Relaxed structures: W4Mo2C3

Films of W4Mo2C3 with (010) faces were cut to different thicknesses. Each has the bulk's composition, and bare surfaces. Indices refer to the conventional cell of the ordered crystal (Cm). On the hexagonal axes of the simpler crystal in which Mo and W aren't told apart, (010) is of the type {10-10}. The in-plane lattice was held at the bulk's, and all atoms relaxed.

W4Mo2C3 (Cm), relaxed in PBEsol:
{"group": "Cm", "cell": {"a": 5.2, "b": 8.987, "c": 4.735, "beta": 90.02}, "sites": [["C", "2a", 0.0006, 0, 0.0011], ["C", "4b", 0.0005, 0.3341, 0.4995], ["Mo", "4b", 0.3338, 0.3344, 0.2484], ["W", "2a", 0.1654, 0.5, 0.7572], ["W", "2a", 0.3337, 0, 0.2462], ["W", "4b", 0.1659, 0.1662, 0.7498]]}

The (010) surface of W4Mo2C3 (Cm), 4.5 Å film, relaxed in r2SCAN:
9
Lattice="4.7436 -0.0026 0 -0.0045 5.2297 0 0 0 15.9881" pbc="T T F"
C 2.286 5.16 6.455
Mo 1.455 1.78 6.575
W 3.349 3.457 6.706
W 3.572 0.902 7.994
C 0.145 2.571 7.994
W 1.052 4.486 7.994
W 3.349 3.457 9.282
Mo 1.455 1.78 9.413
C 2.286 5.16 9.533

The (010) surface of W4Mo2C3 (Cm), 4.5 Å film, relaxed in PBEsol:
9
Lattice="4.7349 -0.0001 0 -0.0017 5.1999 0 0 0 15.9881" pbc="T T F"
C 2.305 5.148 6.455
Mo 1.433 1.772 6.6
W 3.348 3.437 6.701
W 3.582 0.873 7.994
C 0.113 2.564 7.994
W 1.063 4.447 7.994
W 3.348 3.437 9.287
Mo 1.433 1.772 9.389
C 2.305 5.148 9.533

The (010) surface of W4Mo2C3 (Cm), 9.0 Å film, relaxed in r2SCAN:
18
Lattice="4.7436 -0.0026 0 -0.0045 5.2297 0 0 0 20.4825" pbc="T T F"
C 2.371 5.216 6.418
Mo 1.444 1.758 6.591
W 3.306 3.476 6.678
C 0.029 2.598 7.881
W 3.595 0.809 8.011
W 1.119 4.436 8.024
C 2.368 0.001 9.496
Mo 1.141 1.767 9.499
W 3.581 3.462 9.495
W 3.583 0.847 10.987
C 2.366 2.616 10.987
Mo 1.139 4.381 10.983
W 1.121 1.821 12.459
W 3.592 3.424 12.472
C 0.027 5.213 12.601
W 3.309 0.862 13.804
Mo 1.442 4.372 13.891
C 2.373 2.602 14.064

The (010) surface of W4Mo2C3 (Cm), 9.0 Å film, relaxed in PBEsol:
18
Lattice="4.7349 -0.0001 0 -0.0017 5.1999 0 0 0 20.4825" pbc="T T F"
C 2.374 5.194 6.42
Mo 1.419 1.745 6.621
W 3.318 3.46 6.689
C 0.025 2.586 7.915
W 3.587 0.808 8.014
W 1.127 4.404 8.02
C 2.361 0.002 9.496
Mo 1.149 1.754 9.504
W 3.572 3.447 9.499
W 3.573 0.847 10.984
C 2.36 2.602 10.987
Mo 1.149 4.354 10.979
W 1.128 1.804 12.463
W 3.586 3.408 12.468
C 0.024 5.186 12.567
W 3.319 0.86 13.794
Mo 1.418 4.345 13.862
C 2.374 2.594 14.063

The (010) surface of W4Mo2C3 (Cm), 13.5 Å film, relaxed in r2SCAN:
27
Lattice="4.7436 -0.0026 0 -0.0045 5.2297 0 0 0 24.9769" pbc="T T F"
C 2.362 5.209 6.441
Mo 1.43 1.749 6.567
W 3.307 3.47 6.663
C 0.037 2.596 7.855
W 3.598 0.823 8.004
W 1.111 4.425 8.028
W 3.562 3.449 9.446
C 2.371 0.001 9.489
Mo 1.165 1.78 9.46
W 3.579 0.894 10.953
C 2.374 2.621 10.998
Mo 1.156 4.343 10.964
C 4.743 0.006 12.488
W 1.147 1.77 12.488
W 3.614 3.453 12.488
W 3.579 0.894 14.024
C 2.374 2.621 13.978
Mo 1.156 4.343 14.013
C 2.371 0.001 15.488
Mo 1.165 1.78 15.517
W 3.562 3.449 15.531
W 1.111 4.425 16.949
W 3.598 0.823 16.973
C 0.037 2.596 17.121
W 3.307 3.47 18.313
Mo 1.43 1.749 18.41
C 2.362 5.209 18.536

The (010) surface of W4Mo2C3 (Cm), 13.5 Å film, relaxed in PBEsol:
27
Lattice="4.7349 -0.0001 0 -0.0017 5.1999 0 0 0 24.9769" pbc="T T F"
C 2.366 5.188 6.461
Mo 1.406 1.74 6.613
W 3.321 3.454 6.688
C 0.03 2.585 7.905
W 3.595 0.82 8.022
W 1.118 4.395 8.035
C 2.364 0.001 9.501
Mo 1.169 1.763 9.479
W 3.556 3.439 9.471
W 3.572 0.884 10.964
C 2.367 2.607 11.003
Mo 1.158 4.322 10.97
C 0.004 0.005 12.488
W 1.152 1.754 12.488
W 3.601 3.443 12.488
W 3.572 0.884 14.013
C 2.367 2.607 13.973
Mo 1.158 4.322 14.007
C 2.364 0.001 15.476
Mo 1.169 1.763 15.498
W 3.556 3.439 15.506
W 1.118 4.395 16.941
W 3.595 0.82 16.955
C 0.03 2.585 17.071
W 3.321 3.454 18.289
Mo 1.406 1.74 18.364
C 2.366 5.188 18.516

The (010) surface of W4Mo2C3 (Cm), 18.0 Å film, relaxed in r2SCAN:
36
Lattice="4.7436 -0.0026 0 -0.0045 5.2297 0 0 0 29.4713" pbc="T T F"
C 2.361 5.208 6.431
Mo 1.432 1.749 6.557
W 3.307 3.469 6.655
C 0.037 2.595 7.847
W 3.599 0.824 7.993
W 1.111 4.423 8.015
Mo 1.166 1.78 9.446
W 3.559 3.447 9.435
C 2.371 0 9.48
W 3.578 0.897 10.945
C 2.374 2.621 10.993
Mo 1.16 4.341 10.958
C 0.002 0.008 12.474
W 1.152 1.763 12.485
W 3.607 3.462 12.492
W 3.557 0.871 13.98
C 2.369 2.617 13.979
Mo 1.169 4.355 13.977
C 2.371 0.002 15.492
Mo 1.171 1.741 15.495
W 3.554 3.486 15.492
W 3.61 0.847 16.98
C -0.001 2.623 16.997
W 1.15 4.378 16.986
C 2.376 0.006 18.478
Mo 1.162 1.726 18.514
W 3.575 3.512 18.527
W 3.561 0.832 20.036
C 2.369 2.614 19.991
Mo 1.164 4.395 20.026
W 1.113 1.808 21.456
W 3.597 3.439 21.478
C 0.035 5.21 21.624
W 3.309 0.855 22.816
Mo 1.429 4.364 22.914
C 2.363 2.593 23.04

The (010) surface of W4Mo2C3 (Cm), 18.0 Å film, relaxed in PBEsol:
36
Lattice="4.7349 -0.0001 0 -0.0017 5.1999 0 0 0 29.4713" pbc="T T F"
C 2.364 5.187 6.465
Mo 1.408 1.739 6.616
W 3.319 3.453 6.693
C 0.031 2.584 7.908
W 3.595 0.822 8.024
W 1.117 4.394 8.038
C 2.363 0.001 9.506
Mo 1.172 1.763 9.477
W 3.552 3.436 9.471
W 3.572 0.887 10.968
C 2.368 2.606 11.011
Mo 1.161 4.32 10.977
C 0.005 0.005 12.488
W 1.154 1.749 12.497
W 3.597 3.449 12.502
W 3.553 0.868 13.986
C 2.364 2.604 13.984
Mo 1.171 4.332 13.983
C 2.365 0.004 15.488
Mo 1.172 1.732 15.488
W 3.552 3.468 15.485
W 3.598 0.849 16.969
C 0.004 2.605 16.983
W 1.153 4.349 16.974
C 2.368 0.006 18.46
Mo 1.161 1.72 18.494
W 3.571 3.487 18.503
W 3.553 0.836 20.001
C 2.363 2.601 19.965
Mo 1.171 4.363 19.994
W 1.118 1.794 21.433
W 3.594 3.422 21.447
C 0.03 5.184 21.563
W 3.32 0.853 22.778
Mo 1.407 4.339 22.855
C 2.365 2.587 23.007
